Computed properties of Al2SnS (I-42d)

Al2SnS was derived from Al2SnTe (I-42d) by replacing Te by S.

We optimised the atoms and lattice with plane-wave r2SCAN in our DFT code, keeping the symmetry. We then ran the hybrid HSE06 (VASP) on the result. For comparison we relaxed it with PBEsol (our DFT code) and the machine-learned potential PET-OMAD-S.

Computing times, on virtual CPUs of a shared AMD EPYC server
Method | k-points | One run
r2SCAN (our DFT code) | 6×6×6 | 43 s on 1 CPU
PBEsol (our DFT code) | 6×6×6 | 22 s on 1 CPU
mTASK (VASP) | 6×6×6 | not given
HSE06 (VASP) | 3×3×3 | not given
HSE12s (VASP) | 3×3×3 | not given
PET-OMAD-S | n/a | under 1 s on 1 CPU
One run is the wall time to compute the 8-atom cell from scratch, at fixed geometry with those k-points, plus any analysis of its bands, orbitals and charges, which differs between methods.

The formation energy's elemental references include the S8 molecule.

Tetragonal, I-42d (No. 122), with a = 5.801 Å, c = 11.787 Å
Al 8d (1/4, 0.223, 0.3750)
Sn 4a (0, 0, 0)
S 4b (0, 0, 1/2)

Property | Method and value
Band gap (eV) | r2SCAN gives 1.19, HSE06 gives 1.47, PBEsol gives 0.84
Formation energy (eV/atom) | r2SCAN gives −0.360, PBEsol gives −0.274, PET-OMAD-S gives −0.273
Volume per atom (Å³) | r2SCAN gives 24.79, PBEsol gives 24.53, PET-OMAD-S gives 24.48
Mean static permittivity | r2SCAN gives 14.5
Bulk modulus (GPa) | PBEsol gives 56, PET-OMAD-S gives 54
Harmonic-mean electron mass (m_e) | r2SCAN gives 0.329, PBEsol gives 0.303
Harmonic-mean hole mass (m_e) | r2SCAN gives 1.19, PBEsol gives 0.93
Long-wavelength refractive index | r2SCAN gives 3.33
Shear modulus (GPa) | PBEsol gives 25, PET-OMAD-S gives 22
Debye temperature from elasticity (K) | PBEsol gives 307, PET-OMAD-S gives 290
Highest TO phonon at Γ (cm⁻¹) | r2SCAN gives 352, PBEsol gives 340, PET-OMAD-S gives 335

In r2SCAN the gap is indirect; the valence edge is mainly Sn p and Al p; the conduction edge is mainly Al p. mTASK in the program VASP disagrees on the harmonic-mean hole mass, giving 1.73 m_e. The cohesive energies that follow leave out zero-point motion and spin-orbit coupling. Auxiliary-field quantum Monte Carlo (AFQMC, in our DFT code with VASP) gives a cohesive energy of 3.78 ± 0.05 eV/atom at the r2SCAN geometry, while PBEsol gives 3.90, r2SCAN gives 3.69, Hartree-Fock gives 2.25 and the RPA on Hartree-Fock's orbitals gives 3.44.

At 0 K, r2SCAN finds no imaginary vibration at the zone centre.